Relaxed structures: BaZrO3

In BaZrO3, a fraction x of the Ba atoms was replaced by Mg. Every composition used one cell of 10 atoms with 2 of these sites, and the atoms and the lattice relaxed.

BaZrO3 (I4/mcm), relaxed in HSE06 (VASP):
{"group": "I4/mcm", "cell": {"a": 5.928, "c": 8.389}, "sites": [["Ba", "4b", 0, 0.5, 0.25], ["O", "4a", 0, 0, 0.25], ["O", "8h", 0.2411, 0.2589, 0.5], ["Zr", "4c", 0, 0, 0]]}

BaMgZr2O6 (I-42m), unstable to distortion according to a learned potential, relaxed in PBEsol (VASP):
{"group": "I-42m", "cell": {"a": 5.637, "c": 8.267}, "sites": [["Ba", "2a", 0, 0, 0], ["Mg", "2b", 0, 0, 0.5], ["O", "4c", 0, 0.5, 0], ["O", "8i", 0.1757, 0.1757, 0.2911], ["Zr", "4d", 0, 0.5, 0.25]]}

BaMgZr2O6 (I-42m), unstable to distortion according to a learned potential, relaxed in r2SCAN (VASP):
{"group": "I-42m", "cell": {"a": 5.673, "c": 8.283}, "sites": [["Ba", "2a", 0, 0, 0], ["Mg", "2b", 0, 0, 0.5], ["O", "4c", 0, 0.5, 0], ["O", "8i", 0.1761, 0.1761, 0.2915], ["Zr", "4d", 0, 0.5, 0.25]]}

MgZrO3 (I4/mcm), unstable to distortion according to a learned potential, relaxed in HSE06 (VASP):
{"group": "I4/mcm", "cell": {"a": 5.576, "c": 7.958}, "sites": [["Mg", "4b", 0, 0.5, 0.25], ["O", "4a", 0, 0, 0.25], ["O", "8h", 0.1597, 0.3403, 0.5], ["Zr", "4c", 0, 0, 0]]}

MgZrO3 (I4/mcm), unstable to distortion according to a learned potential, relaxed in r2SCAN (VASP):
{"group": "I4/mcm", "cell": {"a": 5.588, "c": 7.986}, "sites": [["Mg", "4b", 0, 0.5, 0.25], ["O", "4a", 0, 0, 0.25], ["O", "8h", 0.159, 0.341, 0.5], ["Zr", "4c", 0, 0, 0]]}
